Nb4S3Se2Te3 (Pm)

Nb4S3Se2Te3 was built from Mo4S3Se2Te3 (Pm; itself made from Mo2S3Se by substitution) by replacing Mo by Nb.

PBE+D3(BJ): plane-wave DFT (VASP), gave the structure
SCAN: meta-GGA DFT (GPAW), at the PBE+D3(BJ) geometry

Computing times, on virtual CPUs of a shared server
Method | k-points | One run
PBE+D3(BJ) (VASP) | 6×9×3 | not given
SCAN (GPAW) | 6×9×3 | 5.3 min on 8 CPUs
HSE06 (VASP) | 3×5×1 | not given
One run is the wall time to compute the 12-atom cell from scratch, at fixed geometry with those k-points, plus any analysis of its bands, orbitals and charges, which differs between methods.

The density of states is a broadened average over interpolated bands, and can be 20% or more from the value at the Fermi level itself. The formation energy's elemental references include the S8 molecule.

Monoclinic, Pm (No. 6), with a = 5.991 Å, b = 3.398 Å, c = 12.904 Å, β = 98.6°
S 1a (0.973, 0, 0.8718), 1a (0.890, 0, 0.6242), 1a (0.441, 0, 0.3712)
Se 1a (0.355, 0, 0.1147), 1b (0.858, 1/2, 0.1264)
Nb 1a (0.241, 0, 0.7449), 1a (0.083, 0, 0.2525), 1b (0.790, 1/2, 0.7477), 1b (0.553, 1/2, 0.2521)
Te 1b (0.483, 1/2, 0.8935), 1b (0.390, 1/2, 0.5983), 1b (0.944, 1/2, 0.4026)

Method | Formation energy (eV/atom) | Volume per atom (Å³) | Density of states within 0.4 eV of E_F (states/eV per atom)
PBE+D3(BJ) | −0.815 | 21.65 | 0.70
SCAN | n/a | n/a | 0.63

It has no band gap in PBE+D3(BJ), and the states at the Fermi level are mainly Nb d. Local-orbital rev-vdW-DF2 in the program CP2K disagrees on the volume per atom, giving 23.43 Å³.